K2Zn2CS (P-6m2)

The starting structure is that of KZnP (P6_3/mmc), with P replaced by equal parts of C and S in one ordered arrangement.

The geometry is from PBE (VASP, 520 eV cutoff) under symmetry constraints. Values from the machine-learned potential MACE-MPA-0 follow a separate relaxation.

Computing times, on virtual CPUs of a shared server
Method | k-points | One run
PBE (VASP) | 10×10×3 | not given
r2SCAN+D3(BJ) (GPAW) | 10×10×3 | 22 min on 2 CPUs
MACE-MPA-0 | n/a | under 1 s on 1 CPU
One run is the wall time to compute the 6-atom cell from scratch, at fixed geometry with those k-points, plus any analysis of its bands, orbitals and charges, which differs between methods.

A machine-learned potential finds that this structure, once disturbed, distorts and gains at least 76 meV per atom. The density of states is a broadened average over interpolated bands, and can be 20% or more from the value at the Fermi level itself. The formation energy's elemental references include diamond-cubic C and the S8 molecule.

The crystal is hexagonal (P-6m2). Its primitive cell in POSCAR format:
K2Zn2CS
1.0
3.9474 0 0
-1.9737 3.4186 0
0 0 10.6889
C S K Zn
1 1 2 2
Direct
0.6667 0.3333 0.5
0.3333 0.6667 0
0 0 0.2971
0 0 0.7029
0.3333 0.6667 0.5
0.6667 0.3333 0

At 0 K, MACE-MPA-0 finds it unstable, with imaginary vibration at the zone centre (down to 54i cm⁻¹). In PBE it is unstable against its elements.

Property | Method and value
Formation energy (eV/atom) | PBE gives 0.249, MACE-MPA-0 gives 0.144
Volume per atom (Å³) | PBE gives 24.04, MACE-MPA-0 gives 24.40
Bulk modulus (GPa) | MACE-MPA-0 gives 30
Density of states at E_F (states/eV per atom) | PBE gives 0.39

It has no band gap in PBE. With 13×13×4 k-points in place of 10×10×3, PBE gives a density of states at E_F of 0.46 states/eV per atom.